Relaxed structures: WMoS4

In WMoS4, every W atom was replaced by Ti, Sn or Hf. Each began in the structure of WMoS4, and the atoms and the lattice relaxed within its symmetry.

WMoS4 (P-6m2), relaxed in optB88-vdW (SIESTA):
{"group": "P-6m2", "cell": {"a": 3.201, "c": 12.444}, "sites": [["Mo", "1a", 0, 0, 0], ["S", "2g", 0, 0, 0.3726], ["S", "2h", "1/3", "2/3", 0.1269], ["W", "1d", "1/3", "2/3", 0.5]]}

TiMoS4 (P-6m2), relaxed in optB88-vdW (SIESTA):
{"group": "P-6m2", "cell": {"a": 3.27, "c": 12.208}, "sites": [["Mo", "1a", 0, 0, 0], ["S", "2g", 0, 0, 0.374], ["S", "2h", "1/3", "2/3", 0.1274], ["Ti", "1d", "1/3", "2/3", 0.5]]}

SnMoS4 (P-6m2), relaxed in optB88-vdW (SIESTA):
{"group": "P-6m2", "cell": {"a": 3.429, "c": 12.09}, "sites": [["Mo", "1a", 0, 0, 0], ["S", "2g", 0, 0, 0.361], ["S", "2h", "1/3", "2/3", 0.1252], ["Sn", "1d", "1/3", "2/3", 0.5]]}

HfMoS4 (P-6m2), relaxed in optB88-vdW (SIESTA):
{"group": "P-6m2", "cell": {"a": 3.366, "c": 12.269}, "sites": [["Hf", "1d", "1/3", "2/3", 0.5], ["Mo", "1a", 0, 0, 0], ["S", "2g", 0, 0, 0.3684], ["S", "2h", "1/3", "2/3", 0.1246]]}

TiMoS4 (P-6m2), held on the lattice of WMoS4, relaxed in r2SCAN+D3(BJ) (our DFT code):
{"group": "P-6m2", "cell": {"a": 3.168, "c": 12.379}, "sites": [["Mo", "1a", 0, 0, 0], ["S", "2g", 0, 0, 0.376], ["S", "2h", "1/3", "2/3", 0.1255], ["Ti", "1d", "1/3", "2/3", 0.5]]}

TiMoS4 (P-6m2), held on the lattice of WMoS4, relaxed in optB88-vdW (SIESTA):
{"group": "P-6m2", "cell": {"a": 3.202, "c": 12.458}, "sites": [["Mo", "1a", 0, 0, 0], ["S", "2g", 0, 0, 0.375], ["S", "2h", "1/3", "2/3", 0.1267], ["Ti", "1d", "1/3", "2/3", 0.5]]}
